Relaxed structures: Cu2InGaSe2Te2

Films of Cu2InGaSe2Te2 with (100) faces were cut to different thicknesses. Each has the bulk's composition, and bare surfaces. Indices refer to the conventional cell of the ordered crystal (C2). On the tetragonal axes of the simpler crystal in which Se and Te aren't told apart, (100) is of the type {100}. The in-plane lattice was held at the bulk's, and all atoms relaxed.

Cu2InGaSe2Te2 (C2), relaxed in HSE06:
{"group": "C2", "cell": {"a": 8.423, "b": 11.831, "c": 5.953, "beta": 134.91}, "sites": [["Cu", "2a", 0, 0.0032, 0], ["Cu", "2b", 0, 0.2295, 0.5], ["Ga", "2b", 0, 0.7338, 0.5], ["In", "2a", 0, 0.4968, 0], ["Se", "4c", 0.2445, 0.1204, 0.4806], ["Te", "4c", 0.2374, 0.8601, 0.0087]]}

The (100) surface of Cu2InGaSe2Te2 (C2), 5.9 Å film, relaxed in HSE06:
16
Lattice="5.9657 0 0 0 11.8329 0 0 0 18.7257" pbc="T T F"
Te 4.782 4.573 6.589
Se 0.716 6.343 6.606
In 1.863 3.363 6.807
Cu 5.538 3.006 8.489
Ga 0.167 7.537 8.563
Se 4.442 0.885 8.666
Cu 3.529 5.067 8.772
Te 1.435 9.744 8.781
Te 1.579 3.827 9.945
Cu 5.451 10.984 9.954
Se 4.538 6.801 10.059
Ga 2.847 1.621 10.162
Cu 3.442 8.923 10.237
In 1.152 9.28 11.918
Se 2.298 0.427 12.12
Te 4.198 10.489 12.137

The (100) surface of Cu2InGaSe2Te2 (C2), 5.9 Å film, relaxed in PBEsol:
16
Lattice="5.8706 0 0 0 11.7578 0 0 0 18.7257" pbc="T T F"
Te 4.635 4.509 6.646
Se 0.77 6.248 6.638
In 1.806 3.379 6.947
Cu 5.436 3.027 8.528
Ga 0.2 7.472 8.566
Se 4.421 0.89 8.691
Te 1.448 9.715 8.71
Cu 3.439 5.021 8.807
Cu 5.397 10.9 9.918
Te 1.518 3.836 10.015
Se 4.416 6.769 10.035
Ga 2.766 1.593 10.16
Cu 3.401 8.906 10.198
In 1.16 9.258 11.779
Se 2.197 0.369 12.088
Te 4.202 10.388 12.08

The (100) surface of Cu2InGaSe2Te2 (C2), 5.9 Å film, relaxed in r2SCAN:
16
Lattice="5.9244 0 0 0 11.8069 0 0 0 18.7257" pbc="T T F"
Te 4.69 4.532 6.6
Se 0.735 6.311 6.596
In 1.829 3.344 6.883
Cu 5.507 3.043 8.487
Ga 0.17 7.519 8.524
Se 4.469 0.907 8.738
Te 1.437 9.74 8.739
Cu 3.478 5.033 8.76
Te 1.556 3.837 9.986
Se 4.449 6.811 9.988
Cu 5.44 10.936 9.966
Ga 2.824 1.615 10.202
Cu 3.411 8.947 10.239
In 1.165 9.248 11.842
Se 2.258 0.407 12.13
Te 4.228 10.436 12.126

The (100) surface of Cu2InGaSe2Te2 (C2), 8.8 Å film, relaxed in HSE06:
24
Lattice="5.9657 0 0 0 11.8329 0 0 0 21.6697" pbc="T T F"
Te 5.06 4.937 6.358
Se 1.019 6.693 6.666
In 2.324 0.976 7.44
Cu 3.211 5.732 7.943
Cu 5.367 3.209 8.195
Ga 0.267 8.132 8.385
Te 1.69 4.036 9.182
Te 1.516 10.202 9.175
Se 4.482 1.284 9.36
Se 4.348 7.224 9.532
Ga 3.004 2.486 10.835
In 0.021 5.549 10.835
Cu 3.004 8.884 10.835
Cu 0.021 11.619 10.835
Se 1.66 7.224 12.138
Se 1.525 1.284 12.31
Te 4.318 4.036 12.487
Te 4.491 10.202 12.495
Ga 5.74 8.132 13.285
Cu 0.64 3.209 13.475
Cu 2.796 5.732 13.727
In 3.683 0.976 14.23
Se 4.988 6.693 15.003
Te 0.948 4.937 15.311

The (100) surface of Cu2InGaSe2Te2 (C2), 8.8 Å film, relaxed in PBEsol:
24
Lattice="5.8706 0 0 0 11.7578 0 0 0 21.6697" pbc="T T F"
Te 4.962 4.798 6.502
Se 1.077 6.6 6.737
In 1.815 1.118 7.703
Cu 3.096 5.759 7.933
Cu 5.4 3.068 8.25
Ga 0.285 8.08 8.422
Te 1.695 4.048 9.228
Se 4.408 1.199 9.334
Te 1.505 10.165 9.259
Se 4.188 7.215 9.5
Ga 2.956 2.428 10.835
In 0.021 5.597 10.835
Cu 2.956 8.803 10.835
Cu 0.021 11.616 10.835
Se 1.724 7.215 12.17
Se 1.504 1.199 12.335
Te 4.217 4.048 12.441
Te 4.407 10.165 12.411
Ga 5.627 8.08 13.248
Cu 0.511 3.068 13.42
Cu 2.816 5.759 13.737
In 4.096 1.118 13.967
Se 4.835 6.6 14.933
Te 0.949 4.798 15.167

The (100) surface of Cu2InGaSe2Te2 (C2), 8.8 Å film, relaxed in r2SCAN:
24
Lattice="5.9244 0 0 0 11.8069 0 0 0 21.6697" pbc="T T F"
Te 4.988 4.874 6.426
Se 1.064 6.672 6.707
In 2.305 1.009 7.467
Cu 3.14 5.763 7.939
Cu 5.351 3.19 8.235
Ga 0.279 8.122 8.4
Te 1.698 4.01 9.178
Te 1.518 10.201 9.214
Se 4.491 1.257 9.37
Se 4.281 7.225 9.523
Ga 2.983 2.45 10.835
In 0.021 5.539 10.835
Cu 2.983 8.85 10.835
Cu 0.021 11.607 10.835
Se 1.684 7.225 12.147
Se 1.475 1.257 12.299
Te 4.268 4.01 12.492
Te 4.448 10.201 12.455
Ga 5.687 8.122 13.27
Cu 0.615 3.19 13.435
Cu 2.826 5.763 13.731
In 3.661 1.009 14.203
Se 4.902 6.672 14.963
Te 0.978 4.874 15.244

The (100) surface of Cu2InGaSe2Te2 (C2), 11.8 Å film, relaxed in HSE06:
32
Lattice="5.9657 0 0 0 11.8329 0 0 0 24.6138" pbc="T T F"
Te 5.116 4.886 6.308
Se 1.026 6.671 6.615
In 2.048 1.177 7.638
Cu 3.315 5.632 7.944
Cu 5.456 3.264 8.208
Ga 0.218 8.109 8.298
Te 1.566 10.114 9.05
Te 1.703 4.168 9.328
Se 4.465 1.415 9.362
Se 4.326 7.217 9.488
Cu 0.13 11.737 10.545
Ga 3.14 2.67 10.947
In 0.007 5.72 10.946
Cu 2.745 8.658 10.867
Te 4.578 10.122 11.974
Se 1.498 1.308 12.158
Se 1.537 7.225 12.456
Te 4.423 4.206 12.64
Cu 0.29 2.741 13.747
Ga 5.861 8.587 13.666
In 3.028 11.636 13.668
Cu 2.905 5.82 14.069
Se 4.675 1.301 15.125
Se 4.536 7.332 15.251
Te 1.332 10.085 15.286
Te 1.469 4.198 15.564
Ga 2.817 2.192 16.316
Cu 3.545 9.181 16.406
Cu 5.686 11.549 16.67
In 0.987 7.093 16.975
Se 2.009 0.755 17.999
Te 3.885 10.803 18.305

The (100) surface of Cu2InGaSe2Te2 (C2), 11.8 Å film, relaxed in PBEsol:
32
Lattice="5.8706 0 0 0 11.7578 0 0 0 24.6138" pbc="T T F"
Te 5.014 4.788 6.489
Se 1.097 6.589 6.736
In 1.583 1.227 7.926
Cu 3.125 5.709 7.911
Cu 5.442 3.185 8.325
Ga 0.232 8.042 8.405
Te 1.594 10.054 9.133
Se 4.379 1.374 9.396
Te 1.716 4.163 9.388
Se 4.154 7.172 9.497
Cu 0.153 11.705 10.511
Cu 2.719 8.563 10.89
Ga 3.11 2.652 11.019
In 5.841 5.69 10.965
Te 4.518 10.079 11.881
Se 1.414 1.288 12.154
Se 1.573 7.167 12.46
Te 4.339 4.2 12.733
Ga 5.748 8.531 13.595
In 3.017 11.569 13.649
Cu 0.268 2.684 13.724
Cu 2.833 5.826 14.103
Se 4.703 1.293 15.116
Se 4.478 7.252 15.218
Te 1.271 10.042 15.226
Te 1.392 4.175 15.481
Ga 2.755 2.164 16.209
Cu 3.415 9.064 16.289
In 1.404 7.106 16.687
Cu 5.733 11.587 16.703
Se 1.89 0.71 17.878
Te 3.843 10.667 18.125

The (100) surface of Cu2InGaSe2Te2 (C2), 11.8 Å film, relaxed in r2SCAN:
32
Lattice="5.9244 0 0 0 11.8069 0 0 0 24.6138" pbc="T T F"
Te 5.065 4.804 6.419
Se 1.08 6.633 6.679
In 1.787 1.237 7.74
Cu 3.191 5.7 7.891
Cu 5.52 3.183 8.261
Ga 0.223 8.094 8.331
Te 1.573 10.104 9.082
Se 4.43 1.386 9.371
Te 1.727 4.173 9.37
Se 4.239 7.208 9.469
Cu 0.143 11.735 10.529
In 5.906 5.717 10.95
Cu 2.738 8.62 10.859
Ga 3.14 2.654 10.982
Te 4.549 10.108 11.925
Se 1.456 1.307 12.162
Se 1.558 7.21 12.452
Te 4.39 4.205 12.689
Ga 5.799 8.558 13.631
In 3.032 11.621 13.664
Cu 0.276 2.716 13.755
Cu 2.871 5.832 14.085
Se 4.7 1.305 15.145
Se 4.509 7.29 15.243
Te 1.287 10.077 15.244
Te 1.441 4.201 15.531
Ga 2.791 2.19 16.283
Cu 3.419 9.087 16.353
Cu 5.747 11.604 16.722
In 1.227 7.14 16.874
Se 1.934 0.73 17.935
Te 3.874 10.707 18.194

The (100) surface of Cu2InGaSe2Te2 (C2), 14.7 Å film, relaxed in HSE06:
40
Lattice="5.9657 0 0 0 11.8329 0 0 0 27.5578" pbc="T T F"
Te 5.04 4.92 6.252
Se 0.891 6.751 6.507
In 2.047 1.129 7.587
Cu 3.499 5.511 8.122
Cu 5.399 3.28 8.157
Ga 0.188 8.141 8.25
Te 1.558 10.131 9.045
Se 4.443 1.399 9.318
Te 1.663 4.183 9.264
Se 4.349 7.257 9.532
Cu 0.108 11.733 10.544
Ga 3.072 2.647 10.873
In 0.061 5.764 10.942
Cu 2.826 8.776 10.872
Te 4.607 10.197 12.106
Se 1.475 1.286 12.151
Se 1.557 7.343 12.411
Te 4.44 4.154 12.516
Cu 0.031 2.512 13.779
Cu 3.014 5.926 13.779
Ga 0.031 8.711 13.779
In 3.014 11.736 13.779
Te 1.589 4.154 15.042
Se 4.471 7.343 15.146
Se 4.553 1.286 15.407
Te 1.421 10.197 15.452
In 0.001 5.764 16.616
Ga 2.957 2.647 16.685
Cu 3.202 8.776 16.686
Cu 5.921 11.733 17.014
Se 1.68 7.257 18.026
Se 1.585 1.399 18.239
Te 4.365 4.183 18.294
Te 4.47 10.131 18.513
Ga 5.841 8.141 19.308
Cu 0.63 3.28 19.401
Cu 2.53 5.511 19.436
In 3.981 1.129 19.971
Se 5.137 6.751 21.051
Te 0.988 4.92 21.306

The (100) surface of Cu2InGaSe2Te2 (C2), 14.7 Å film, relaxed in PBEsol:
40
Lattice="5.8706 0 0 0 11.7578 0 0 0 27.5578" pbc="T T F"
Te 4.989 4.808 6.498
Se 1.082 6.603 6.742
In 1.563 1.215 7.893
Cu 3.117 5.739 7.931
Cu 5.423 3.167 8.312
Ga 0.236 8.068 8.408
Te 1.591 10.086 9.155
Se 4.344 1.338 9.363
Te 1.693 4.17 9.362
Se 4.152 7.216 9.509
Cu 0.11 11.694 10.53
In 0.005 5.749 10.947
Cu 2.813 8.68 10.911
Ga 3.037 2.605 10.972
Te 4.553 10.139 12.053
Se 1.371 1.25 12.179
Se 1.574 7.299 12.422
Te 4.379 4.131 12.602
Cu 0.031 2.46 13.779
Cu 2.966 5.906 13.779
Ga 0.031 8.671 13.779
In 2.966 11.628 13.779
Te 1.553 4.131 14.956
Se 4.359 7.299 15.136
Se 4.561 1.25 15.379
Te 1.379 10.139 15.505
Ga 2.896 2.605 16.586
In 0.056 5.749 16.611
Cu 3.119 8.68 16.647
Cu 5.822 11.694 17.027
Se 1.781 7.216 18.049
Se 1.589 1.338 18.195
Te 4.24 4.17 18.196
Te 4.341 10.086 18.403
Ga 5.697 8.068 19.15
Cu 0.509 3.167 19.246
Cu 2.815 5.739 19.627
In 4.369 1.215 19.664
Se 4.85 6.603 20.815
Te 0.943 4.808 21.06

The (100) surface of Cu2InGaSe2Te2 (C2), 14.7 Å film, relaxed in r2SCAN:
40
Lattice="5.9244 0 0 0 11.8069 0 0 0 27.5578" pbc="T T F"
Te 5.04 4.834 6.411
Se 1.065 6.657 6.672
In 1.739 1.212 7.704
Cu 3.184 5.732 7.898
Cu 5.491 3.178 8.236
Ga 0.227 8.12 8.327
Te 1.576 10.13 9.1
Se 4.394 1.359 9.326
Te 1.703 4.182 9.327
Se 4.239 7.248 9.473
Cu 0.101 11.728 10.528
Ga 3.069 2.616 10.921
In 0.015 5.765 10.926
Cu 2.836 8.724 10.874
Te 4.585 10.169 12.074
Se 1.421 1.267 12.161
Se 1.567 7.325 12.406
Te 4.415 4.144 12.558
Cu 0.031 2.487 13.779
Cu 2.993 5.921 13.779
Ga 0.031 8.692 13.779
In 2.993 11.687 13.779
Te 1.572 4.144 15
Se 4.419 7.325 15.152
Se 4.566 1.267 15.397
Te 1.402 10.169 15.484
Ga 2.918 2.616 16.636
In 0.047 5.765 16.631
Cu 3.151 8.724 16.683
Cu 5.886 11.728 17.029
Se 1.747 7.248 18.085
Se 1.593 1.359 18.232
Te 4.284 4.182 18.231
Te 4.411 10.13 18.458
Ga 5.759 8.12 19.23
Cu 0.496 3.178 19.322
Cu 2.803 5.732 19.66
In 4.248 1.212 19.854
Se 4.922 6.657 20.886
Te 0.947 4.834 21.147
